Relaxed structures: Ba4AgAs

In Ba4AgAs, every Ba atom was replaced by Ca, Sr or Eu. Each began in the structure of Ba4AgAs, and the atoms and the lattice relaxed within its symmetry.

Ba4AgAs (P2/m), relaxed in rVV10 (our DFT code):
{"group": "P2/m", "cell": {"a": 8.064, "b": 4.736, "c": 8.369, "beta": 109.34}, "sites": [["Ag", "1a", 0, 0, 0], ["As", "1f", 0, 0.5, 0.5], ["Ba", "2m", 0.2419, 0, 0.7367], ["Ba", "2n", 0.2419, 0.5, 0.2594]]}

Ba4AgAs (P2/m), relaxed in r2SCAN+D3(BJ) (our DFT code):
{"group": "P2/m", "cell": {"a": 8.162, "b": 4.725, "c": 8.36, "beta": 108.79}, "sites": [["Ag", "1a", 0, 0, 0], ["As", "1f", 0, 0.5, 0.5], ["Ba", "2m", 0.2346, 0, 0.7325], ["Ba", "2n", 0.2368, 0.5, 0.2584]]}

Ba4AgAs (P2/m), relaxed in HSE06+D3(BJ) (our DFT code):
{"group": "P2/m", "cell": {"a": 8.048, "b": 4.644, "c": 8.172, "beta": 108.5}, "sites": [["Ag", "1a", 0, 0, 0], ["As", "1f", 0, 0.5, 0.5], ["Ba", "2m", 0.2423, 0, 0.7326], ["Ba", "2n", 0.246, 0.5, 0.2621]]}

Ba4AgAs (P2/m), relaxed in vdW-DF2 (SIESTA):
{"group": "P2/m", "cell": {"a": 7.841, "b": 4.805, "c": 8.602, "beta": 111.43}, "sites": [["Ag", "1a", 0, 0, 0], ["As", "1f", 0, 0.5, 0.5], ["Ba", "2m", 0.2446, 0, 0.7459], ["Ba", "2n", 0.2414, 0.5, 0.2567]]}

Ca4AgAs (P2/m), relaxed in r2SCAN+D3(BJ) (our DFT code):
{"group": "P2/m", "cell": {"a": 7.071, "b": 4.233, "c": 7.152, "beta": 109.22}, "sites": [["Ag", "1a", 0, 0, 0], ["As", "1f", 0, 0.5, 0.5], ["Ca", "2m", 0.2513, 0, 0.7331], ["Ca", "2n", 0.2589, 0.5, 0.2608]]}

Ca4AgAs (P2/m), relaxed in HSE06+D3(BJ) (our DFT code):
{"group": "P2/m", "cell": {"a": 7.039, "b": 4.154, "c": 7.061, "beta": 108.93}, "sites": [["Ag", "1a", 0, 0, 0], ["As", "1f", 0, 0.5, 0.5], ["Ca", "2m", 0.2569, 0, 0.7334], ["Ca", "2n", 0.2667, 0.5, 0.2651]]}

Sr4AgAs (P2/m), relaxed in r2SCAN+D3(BJ) (our DFT code):
{"group": "P2/m", "cell": {"a": 7.625, "b": 4.503, "c": 7.743, "beta": 109.14}, "sites": [["Ag", "1a", 0, 0, 0], ["As", "1f", 0, 0.5, 0.5], ["Sr", "2m", 0.2429, 0, 0.7333], ["Sr", "2n", 0.249, 0.5, 0.2592]]}

Sr4AgAs (P2/m), relaxed in HSE06+D3(BJ) (our DFT code):
{"group": "P2/m", "cell": {"a": 7.54, "b": 4.418, "c": 7.646, "beta": 109.04}, "sites": [["Ag", "1a", 0, 0, 0], ["As", "1f", 0, 0.5, 0.5], ["Sr", "2m", 0.2491, 0, 0.7338], ["Sr", "2n", 0.2571, 0.5, 0.2644]]}

Eu4AgAs (started in Cmmm), spin-polarized, relaxed in r2SCAN+D3(BJ) (our DFT code):
{"group": "P2/m", "cell": {"a": 5.267, "b": 5.289, "c": 7.016, "beta": 112.04}, "sites": [["Ag", "1a", 0, 0, 0], ["As", "1e", 0.5, 0.5, 0], ["Eu", "2m", 0.3618, 0, 0.7232], ["Eu", "2n", 0.1369, 0.5, 0.2737]]}

Eu4AgAs (started in Cmmm), spin-polarized, relaxed in HSE06+D3(BJ) (our DFT code):
{"group": "P2/m", "cell": {"a": 5.264, "b": 5.273, "c": 7.26, "beta": 111.25}, "sites": [["Ag", "1a", 0, 0, 0], ["As", "1e", 0.5, 0.5, 0], ["Eu", "2m", 0.3655, 0, 0.731], ["Eu", "2n", 0.1325, 0.5, 0.2651]]}

Sr4AgAs (P2/m), held on the lattice of Ba4AgAs, relaxed in rVV10 (our DFT code):
{"group": "P2/m", "cell": {"a": 8.064, "b": 4.734, "c": 8.375, "beta": 109.37}, "sites": [["Ag", "1a", 0, 0, 0], ["As", "1f", 0, 0.5, 0.5], ["Sr", "2m", 0.2229, 0, 0.7274], ["Sr", "2n", 0.2285, 0.5, 0.2556]]}

Sr4AgAs (P2/m), held on the lattice of Ba4AgAs, relaxed in r2SCAN+D3(BJ) (our DFT code):
{"group": "P2/m", "cell": {"a": 8.165, "b": 4.726, "c": 8.359, "beta": 108.87}, "sites": [["Ag", "1a", 0, 0, 0], ["As", "1f", 0, 0.5, 0.5], ["Sr", "2m", 0.216, 0, 0.7242], ["Sr", "2n", 0.2234, 0.5, 0.2544]]}

Sr4AgAs (P2/m), held on the lattice of Ba4AgAs, relaxed in HSE06+D3(BJ) (our DFT code):
{"group": "P2/m", "cell": {"a": 8.047, "b": 4.644, "c": 8.182, "beta": 108.67}, "sites": [["Ag", "1a", 0, 0, 0], ["As", "1f", 0, 0.5, 0.5], ["Sr", "2m", 0.2275, 0, 0.7236], ["Sr", "2n", 0.2399, 0.5, 0.2635]]}
